Relaxed structures: BaCrF6

In BaCrF6, the spins of the Cr atoms were started parallel, alternating in sign from one plane of Cr to the next, or absent. The atoms, the lattice and the sizes of the moments relaxed in each state.

BaCrF6 (R-3m), spins ferromagnetic, relaxed in r2SCAN (VASP):
{"group": "R-3m", "cell": {"a": 7.344, "c": 7.099}, "sites": [["Ba", "3a", 0, 0, 0], ["Cr", "3b", 0, 0, 0.5], ["F", "18h", 0.1018, 0.5509, 0.3205]]}

BaCrF6 (R-3m), spins ferromagnetic, relaxed in PBEsol (VASP):
{"group": "R-3m", "cell": {"a": 7.32, "c": 7.042}, "sites": [["Ba", "3a", 0, 0, 0], ["Cr", "3b", 0, 0, 0.5], ["F", "18h", 0.102, 0.551, 0.3216]]}

BaCrF6 (R-3m), spins alternating (0001) planes, relaxed in r2SCAN (VASP):
{"group": "R-3m", "cell": {"a": 7.353, "c": 7.095}, "sites": [["Ba", "3a", 0, 0, 0], ["Cr", "3b", 0, 0, 0.5], ["F", "18h", 0.1022, 0.5511, 0.3207]]}

BaCrF6 (R-3m), spins alternating (0001) planes, relaxed in PBEsol (VASP):
{"group": "R-3m", "cell": {"a": 7.328, "c": 7.038}, "sites": [["Ba", "3a", 0, 0, 0], ["Cr", "3b", 0, 0, 0.5], ["F", "18h", 0.1024, 0.5512, 0.3219]]}

BaCrF6 (started in R-3m), spins alternating (10-10) planes, relaxed in r2SCAN (VASP):
{"group": "C2/m", "cell": {"a": 6.356, "b": 7.352, "c": 4.856, "beta": 102.73}, "sites": [["Ba", "2a", 0, 0, 0], ["Cr", "2d", 0, 0.5, 0.5], ["F", "4i", 0.2307, 0, 0.5773], ["F", "8j", 0.0958, 0.3268, 0.7702]]}

BaCrF6 (started in R-3m), spins alternating (10-10) planes, relaxed in PBEsol (VASP):
{"group": "C2/m", "cell": {"a": 6.323, "b": 7.33, "c": 4.828, "beta": 103.01}, "sites": [["Ba", "2a", 0, 0, 0], ["Cr", "2d", 0, 0.5, 0.5], ["F", "4i", 0.2295, 0, 0.5761], ["F", "8j", 0.0972, 0.327, 0.7713]]}

BaCrF6 (started in R-3m), spins alternating (10-11) planes, relaxed in r2SCAN (VASP):
{"group": "C2/m", "cell": {"a": 6.354, "b": 7.345, "c": 4.858, "beta": 102.71}, "sites": [["Ba", "2a", 0, 0, 0], ["Cr", "2d", 0, 0.5, 0.5], ["F", "4i", 0.2302, 0, 0.5777], ["F", "8j", 0.0962, 0.3263, 0.7689]]}

BaCrF6 (started in R-3m), spins alternating (10-11) planes, relaxed in PBEsol (VASP):
{"group": "C2/m", "cell": {"a": 6.309, "b": 7.316, "c": 4.845, "beta": 102.95}, "sites": [["Ba", "2a", 0, 0, 0], ["Cr", "2d", 0, 0.5, 0.5], ["F", "4i", 0.2293, 0, 0.5762], ["F", "8j", 0.0974, 0.3263, 0.7699]]}

BaCrF6 (R-3m), no spin, relaxed in r2SCAN (VASP):
{"group": "R-3m", "cell": {"a": 7.343, "c": 7.082}, "sites": [["Ba", "3a", 0, 0, 0], ["Cr", "3b", 0, 0, 0.5], ["F", "18h", 0.1022, 0.5511, 0.3205]]}

BaCrF6 (R-3m), no spin, relaxed in PBEsol (VASP):
{"group": "R-3m", "cell": {"a": 7.315, "c": 7.028}, "sites": [["Ba", "3a", 0, 0, 0], ["Cr", "3b", 0, 0, 0.5], ["F", "18h", 0.1022, 0.5511, 0.3214]]}
